Relaxed structures: NbCoTe2

Sheets with different numbers of (010) layers were taken from layered NbCoTe2, stacked as in the bulk. Each sheet stands free in vacuum, and its atoms and in-plane lattice relaxed.

NbCoTe2 (Cmce), relaxed in r2SCAN+D3(BJ):
{"group": "Cmce", "cell": {"a": 7.689, "b": 14.588, "c": 6.304}, "sites": [["Co", "8f", 0, 0.0587, 0.8566], ["Nb", "8d", 0.2072, 0, 0.5], ["Te", "8e", 0.25, 0.1608, 0.75], ["Te", "8f", 0, 0.1125, 0.2426]]}

NbCoTe2 (Cmce), relaxed in rVV10:
{"group": "Cmce", "cell": {"a": 7.828, "b": 14.827, "c": 6.382}, "sites": [["Co", "8f", 0, 0.0581, 0.8554], ["Nb", "8d", 0.2062, 0, 0.5], ["Te", "8e", 0.25, 0.1611, 0.75], ["Te", "8f", 0, 0.1138, 0.2454]]}

A sheet of NbCoTe2 (Cmce), 1 layer, relaxed in r2SCAN+D3(BJ):
16
Lattice="6.3127 0 0 0 7.6441 0 0 0 17.7775" pbc="T T F"
Te 4.735 1.911 6.544
Te 4.735 5.733 6.544
Te 1.536 0 7.208
Te 1.621 3.822 7.208
Co 5.404 0 8.055
Co 4.065 3.822 8.055
Nb 3.156 1.579 8.889
Nb 0 2.243 8.889
Nb 0 5.401 8.889
Nb 3.156 6.065 8.889
Co 0.908 0 9.722
Co 2.248 3.822 9.722
Te 4.777 0 10.569
Te 4.692 3.822 10.569
Te 1.578 1.911 11.233
Te 1.578 5.733 11.233

A sheet of NbCoTe2 (Cmce), 1 layer, relaxed in rVV10:
16
Lattice="6.3742 0 0 0 7.7781 0 0 0 17.7775" pbc="T T F"
Te 4.781 1.945 6.506
Te 4.781 5.834 6.506
Te 1.573 0 7.165
Te 1.614 3.889 7.165
Co 5.452 0 8.048
Co 4.109 3.889 8.048
Nb 3.187 1.598 8.889
Nb 0 2.291 8.889
Nb 0 5.487 8.889
Nb 3.187 6.18 8.889
Co 0.922 0 9.73
Co 2.265 3.889 9.73
Te 4.801 0 10.612
Te 4.76 3.889 10.612
Te 1.594 1.945 11.272
Te 1.594 5.834 11.272

A sheet of NbCoTe2 (Cmce), 2 layers, relaxed in r2SCAN+D3(BJ):
32
Lattice="6.3052 0 0 0 7.6584 0 0 0 25.1922" pbc="T T F"
Te 4.729 1.915 6.597
Te 4.729 5.744 6.597
Te 1.535 0 7.245
Te 1.618 3.829 7.245
Co 5.411 0 8.103
Co 4.047 3.829 8.103
Nb 3.139 1.583 8.929
Nb 0.014 2.246 8.929
Nb 0.014 5.412 8.929
Nb 3.139 6.075 8.929
Co 0.916 0 9.793
Co 2.237 3.829 9.793
Te 4.774 0 10.578
Te 4.684 3.829 10.578
Te 1.576 1.915 11.291
Te 1.576 5.744 11.291
Te 4.729 1.915 13.901
Te 4.729 5.744 13.901
Te 1.621 0 14.614
Te 1.532 3.829 14.614
Co 4.069 0 15.399
Co 5.389 3.829 15.399
Nb 6.291 1.583 16.263
Nb 3.167 2.246 16.263
Nb 3.167 5.412 16.263
Nb 6.291 6.075 16.263
Co 2.258 0 17.089
Co 0.894 3.829 17.089
Te 4.688 0 17.947
Te 4.77 3.829 17.947
Te 1.576 1.915 18.595
Te 1.576 5.744 18.595

A sheet of NbCoTe2 (Cmce), 2 layers, relaxed in rVV10:
32
Lattice="6.3734 0 0 0 7.7945 0 0 0 25.1922" pbc="T T F"
Te 4.78 1.949 6.503
Te 4.78 5.846 6.503
Te 1.567 0 7.146
Te 1.62 3.897 7.146
Co 5.463 0 8.044
Co 4.098 3.897 8.044
Nb 3.171 1.604 8.873
Nb 0.016 2.293 8.873
Nb 0.016 5.501 8.873
Nb 3.171 6.191 8.873
Co 0.931 0 9.749
Co 2.256 3.897 9.749
Te 4.805 0 10.568
Te 4.755 3.897 10.568
Te 1.593 1.949 11.281
Te 1.593 5.846 11.281
Te 4.78 1.949 13.911
Te 4.78 5.846 13.911
Te 1.618 0 14.624
Te 1.568 3.897 14.624
Co 4.118 0 15.444
Co 5.442 3.897 15.444
Nb 6.358 1.604 16.32
Nb 3.203 2.293 16.32
Nb 3.203 5.501 16.32
Nb 6.358 6.191 16.32
Co 2.276 0 17.148
Co 0.911 3.897 17.148
Te 4.754 0 18.046
Te 4.806 3.897 18.046
Te 1.593 1.949 18.689
Te 1.593 5.846 18.689
